ScHf3Al12 (P4mm)

The starting structure is that of ScHf3Ga12 (P4mm), with Ga replaced by Al.

How was it computed?
Our DFT code relaxed the cell in PBE, with our DFT code's soft PAW datasets, plane waves to 420 eV, Gaussian smearing of 0.1 eV. A copy was also relaxed with the machine-learned potential SevenNet-l3i5.

Computing times, on virtual CPUs of a shared Intel Xeon (Granite Rapids) server
Method | k-points | One run
PBE (our DFT code) | 8×8×2 | 2.6 min on 1 CPU
r2SCAN (VASP) | 8×8×2 | not given
SevenNet-l3i5 | n/a | under 1 s on 1 CPU
One run is the wall time to compute the 16-atom cell from scratch, at fixed geometry with those k-points, plus any analysis of its bands, orbitals and charges, which differs between methods.

The density of states is a broadened average over interpolated bands, and can be 20% or more from the value at the Fermi level itself. The k-mesh alone can make changes of about 3% in the density of states, so its trend here is hardly resolved.

Where are the atoms?
data_ScHf3Al12
_symmetry_space_group_name_H-M 'P4mm'
_symmetry_Int_Tables_number 99
_cell_length_a 4.01
_cell_length_b 4.01
_cell_length_c 17.183
_cell_angle_alpha 90
_cell_angle_beta 90
_cell_angle_gamma 90
loop_
_atom_site_label
_atom_site_fract_x
_atom_site_fract_y
_atom_site_fract_z
Al1 0 0.5 0
Al2 0 0.5 0.4998
Al3 0.5 0.5 0.1271
Al4 0 0 0.624
Al5 0 0 0.3761
Al6 0.5 0.5 0.8749
Al7 0 0.5 0.2496
Al8 0 0.5 0.7499
Sc1 0.5 0.5 0.3807
Hf1 0 0 0.8813
Hf2 0 0 0.1177
Hf3 0.5 0.5 0.6196

What does the calculation predict?
Property | PBE | SevenNet-l3i5
Formation energy (eV/atom) | −0.409 | −0.424
Volume per atom (Å³) | 17.27 | 17.31
Bulk modulus (GPa) | n/a | 99
Density of states within 0.4 eV of E_F (states/eV per atom) | 0.29 | n/a

It has no band gap in PBE, and the states at the Fermi level are mainly Hf d and Al p.

What is known of its stability?
At 0 K, SevenNet-l3i5 finds no imaginary vibration in a supercell of 64 atoms.